Relaxed structures: La3CSb

In La3CSb, one La atom in 24 was replaced by Sr or Y. All runs used one cell of 40 atoms, in which the atoms and the lattice relaxed.

La3CSb (Pm-3m), relaxed in HISS:
{"group": "Pm-3m", "cell": {"a": 5.182}, "sites": [["C", "1b", 0.5, 0.5, 0.5], ["La", "3c", 0, 0.5, 0.5], ["Sb", "1a", 0, 0, 0]]}

Sr substituting for La in La3CSb (Pm-3m), 1 in 24, relaxed in r2SCAN:
{"group": "P4/mmm", "cell": {"a": 10.371, "c": 10.405}, "sites": [["C", "2g", 0, 0, 0.2579], ["C", "2h", 0.5, 0.5, 0.2493], ["C", "4i", 0, 0.5, 0.2497], ["La", "1b", 0, 0, 0.5], ["La", "1c", 0.5, 0.5, 0], ["La", "1d", 0.5, 0.5, 0.5], ["La", "2e", 0, 0.5, 0.5], ["La", "2f", 0, 0.5, 0], ["La", "8s", 0, 0.2502, 0.2517], ["La", "8t", 0.2502, 0.5, 0.251], ["Sb", "4j", 0.2505, 0.2505, 0], ["Sb", "4k", 0.2506, 0.2506, 0.5], ["Sr", "1a", 0, 0, 0]]}

Sr substituting for La in La3CSb (Pm-3m), 1 in 24, relaxed in PBEsol:
{"group": "P4/mmm", "cell": {"a": 10.224, "c": 10.255}, "sites": [["C", "2g", 0, 0, 0.2572], ["C", "2h", 0.5, 0.5, 0.2495], ["C", "4i", 0, 0.5, 0.2494], ["La", "1b", 0, 0, 0.5], ["La", "1c", 0.5, 0.5, 0], ["La", "1d", 0.5, 0.5, 0.5], ["La", "2e", 0, 0.5, 0.5], ["La", "2f", 0, 0.5, 0], ["La", "8s", 0, 0.2502, 0.2523], ["La", "8t", 0.2502, 0.5, 0.2509], ["Sb", "4j", 0.251, 0.251, 0], ["Sb", "4k", 0.2505, 0.2505, 0.5], ["Sr", "1a", 0, 0, 0]]}

Sr substituting for La in La3CSb (Pm-3m), 1 in 24, relaxed in r2SCAN+SOC:
{"group": "P4/mmm", "cell": {"a": 10.369, "c": 10.403}, "sites": [["C", "2g", 0, 0, 0.2579], ["C", "2h", 0.5, 0.5, 0.2491], ["C", "4i", 0, 0.5, 0.2496], ["La", "1b", 0, 0, 0.5], ["La", "1c", 0.5, 0.5, 0], ["La", "1d", 0.5, 0.5, 0.5], ["La", "2e", 0, 0.5, 0.5], ["La", "2f", 0, 0.5, 0], ["La", "8s", 0, 0.2502, 0.2516], ["La", "8t", 0.2502, 0.5, 0.2511], ["Sb", "4j", 0.2505, 0.2505, 0], ["Sb", "4k", 0.2506, 0.2506, 0.5], ["Sr", "1a", 0, 0, 0]]}

Sr substituting for La in La3CSb (Pm-3m), 1 in 24, relaxed in HISS:
{"group": "P4/mmm", "cell": {"a": 10.365, "c": 10.389}, "sites": [["C", "2g", 0, 0, 0.2576], ["C", "2h", 0.5, 0.5, 0.2489], ["C", "4i", 0, 0.5, 0.2497], ["La", "1b", 0, 0, 0.5], ["La", "1c", 0.5, 0.5, 0], ["La", "1d", 0.5, 0.5, 0.5], ["La", "2e", 0, 0.5, 0.5], ["La", "2f", 0, 0.5, 0], ["La", "8s", 0, 0.2501, 0.2509], ["La", "8t", 0.2504, 0.5, 0.2515], ["Sb", "4j", 0.251, 0.251, 0], ["Sb", "4k", 0.2505, 0.2505, 0.5], ["Sr", "1a", 0, 0, 0]]}

Sr substituting for La in La3CSb (Pm-3m), 1 in 24, relaxed in HSE06:
{"group": "P4/mmm", "cell": {"a": 10.354, "c": 10.381}, "sites": [["C", "2g", 0, 0, 0.2574], ["C", "2h", 0.5, 0.5, 0.2491], ["C", "4i", 0, 0.5, 0.2496], ["La", "1b", 0, 0, 0.5], ["La", "1c", 0.5, 0.5, 0], ["La", "1d", 0.5, 0.5, 0.5], ["La", "2e", 0, 0.5, 0.5], ["La", "2f", 0, 0.5, 0], ["La", "8s", 0, 0.2501, 0.2515], ["La", "8t", 0.2503, 0.5, 0.2513], ["Sb", "4j", 0.2511, 0.2511, 0], ["Sb", "4k", 0.2505, 0.2505, 0.5], ["Sr", "1a", 0, 0, 0]]}

Y substituting for La in La3CSb (Pm-3m), 1 in 24, relaxed in r2SCAN:
{"group": "P4/mmm", "cell": {"a": 10.368, "c": 10.306}, "sites": [["C", "2g", 0, 0, 0.2368], ["C", "2h", 0.5, 0.5, 0.2494], ["C", "4i", 0, 0.5, 0.2505], ["La", "1b", 0, 0, 0.5], ["La", "1c", 0.5, 0.5, 0], ["La", "1d", 0.5, 0.5, 0.5], ["La", "2e", 0, 0.5, 0.5], ["La", "2f", 0, 0.5, 0], ["La", "8s", 0, 0.2491, 0.2498], ["La", "8t", 0.2496, 0.5, 0.2481], ["Sb", "4j", 0.2468, 0.2468, 0], ["Sb", "4k", 0.2497, 0.2497, 0.5], ["Y", "1a", 0, 0, 0]]}

Y substituting for La in La3CSb (Pm-3m), 1 in 24, relaxed in PBEsol:
{"group": "P4/mmm", "cell": {"a": 10.22, "c": 10.161}, "sites": [["C", "2g", 0, 0, 0.2377], ["C", "2h", 0.5, 0.5, 0.2493], ["C", "4i", 0, 0.5, 0.2506], ["La", "1b", 0, 0, 0.5], ["La", "1c", 0.5, 0.5, 0], ["La", "1d", 0.5, 0.5, 0.5], ["La", "2e", 0, 0.5, 0.5], ["La", "2f", 0, 0.5, 0], ["La", "8s", 0, 0.2492, 0.2503], ["La", "8t", 0.2497, 0.5, 0.2483], ["Sb", "4j", 0.2468, 0.2468, 0], ["Sb", "4k", 0.25, 0.25, 0.5], ["Y", "1a", 0, 0, 0]]}

Y substituting for La in La3CSb (Pm-3m), 1 in 24, relaxed in r2SCAN+SOC:
{"group": "P4/mmm", "cell": {"a": 10.366, "c": 10.304}, "sites": [["C", "2g", 0, 0, 0.2369], ["C", "2h", 0.5, 0.5, 0.2494], ["C", "4i", 0, 0.5, 0.2505], ["La", "1b", 0, 0, 0.5], ["La", "1c", 0.5, 0.5, 0], ["La", "1d", 0.5, 0.5, 0.5], ["La", "2e", 0, 0.5, 0.5], ["La", "2f", 0, 0.5, 0], ["La", "8s", 0, 0.2491, 0.2498], ["La", "8t", 0.2496, 0.5, 0.248], ["Sb", "4j", 0.2468, 0.2468, 0], ["Sb", "4k", 0.2497, 0.2497, 0.5], ["Y", "1a", 0, 0, 0]]}

Y substituting for La in La3CSb (Pm-3m), 1 in 24, relaxed in HISS:
{"group": "P4/mmm", "cell": {"a": 10.36, "c": 10.296}, "sites": [["C", "2g", 0, 0, 0.2344], ["C", "2h", 0.5, 0.5, 0.2494], ["C", "4i", 0, 0.5, 0.2506], ["La", "1b", 0, 0, 0.5], ["La", "1c", 0.5, 0.5, 0], ["La", "1d", 0.5, 0.5, 0.5], ["La", "2e", 0, 0.5, 0.5], ["La", "2f", 0, 0.5, 0], ["La", "8s", 0, 0.249, 0.2497], ["La", "8t", 0.2496, 0.5, 0.2483], ["Sb", "4j", 0.2478, 0.2478, 0], ["Sb", "4k", 0.2493, 0.2493, 0.5], ["Y", "1a", 0, 0, 0]]}

Y substituting for La in La3CSb (Pm-3m), 1 in 24, relaxed in HSE06:
{"group": "P4/mmm", "cell": {"a": 10.35, "c": 10.286}, "sites": [["C", "2g", 0, 0, 0.2356], ["C", "2h", 0.5, 0.5, 0.2492], ["C", "4i", 0, 0.5, 0.2507], ["La", "1b", 0, 0, 0.5], ["La", "1c", 0.5, 0.5, 0], ["La", "1d", 0.5, 0.5, 0.5], ["La", "2e", 0, 0.5, 0.5], ["La", "2f", 0, 0.5, 0], ["La", "8s", 0, 0.249, 0.2495], ["La", "8t", 0.2496, 0.5, 0.2483], ["Sb", "4j", 0.2476, 0.2476, 0], ["Sb", "4k", 0.2495, 0.2495, 0.5], ["Y", "1a", 0, 0, 0]]}
